Computed properties of PdNiGe2 (Pmm2)

The starting structure is that of NiSi (Pmmn), with half of the Ni replaced by Pd and Si replaced by Ge in one ordered arrangement.

Method
PBE: plane-wave DFT (VASP), gave the structure
PET-OMat-S: machine-learned potential, relaxed for itself
r2SCAN: meta-GGA DFT (VASP), at the PBE geometry

Computing times, on virtual CPUs of a shared server
Method | k-points | One run
PBE (VASP) | 10×11×7 | 82 s on 1 CPU
r2SCAN (VASP) | 10×11×7 | 5.5 min on 1 CPU
PET-OMat-S | n/a | under 1 s on 1 CPU
One run is the wall time to compute the 4-atom cell from scratch, at fixed geometry with those k-points, plus any analysis of its bands, orbitals and charges, which differs between methods.

The relaxed crystal lies within 0.1 Å of the higher symmetry P4mm. In a test of crystals so near a higher symmetry, about one in twenty had stopped over 1 meV per atom short of its minimum. The density of states is a broadened average over interpolated bands, and can be 20% or more from the value at the Fermi level itself. The properties listed below are for a state with no moment on Ni. The Fermi velocity is from interpolated bands, which at times puts it 10 to 20% too low.

Structure
The crystal is orthorhombic (Pmm2). Its primitive cell in extended XYZ format, in Å:
4
Lattice="3.3906 0 0 0 3.4588 0 0 0 5.0685" pbc="T T T"
Ni 0 0 3.378
Ge 0 0 0.799
Ge 1.695 1.729 4.21
Pd 1.695 1.729 1.75

Properties
Property | Method and value
Formation energy (eV/atom) | PBE gives −0.268, PET-OMat-S gives −0.265
Volume per atom (Å³) | PBE gives 14.86, PET-OMat-S gives 14.73
Bulk modulus (GPa) | PBE gives 125, PET-OMat-S gives 122
Density of states at E_F (states/eV per atom) | PBE gives 0.31, r2SCAN gives 0.29
Shear modulus (GPa) | PBE gives 36, PET-OMat-S gives 37
Debye temperature from elasticity (K) | PBE gives 280, PET-OMat-S gives 281
Highest phonon at Γ (cm⁻¹) | PBE gives 250, PET-OMat-S gives 242
Mean Fermi velocity (10⁵ m/s) | PBE gives 6.1, r2SCAN gives 6.6

It has no band gap in PBE, and the states at the Fermi level are mainly Ni d and Pd d.

Stability
At 0 K, PBE finds no imaginary vibration at the zone centre.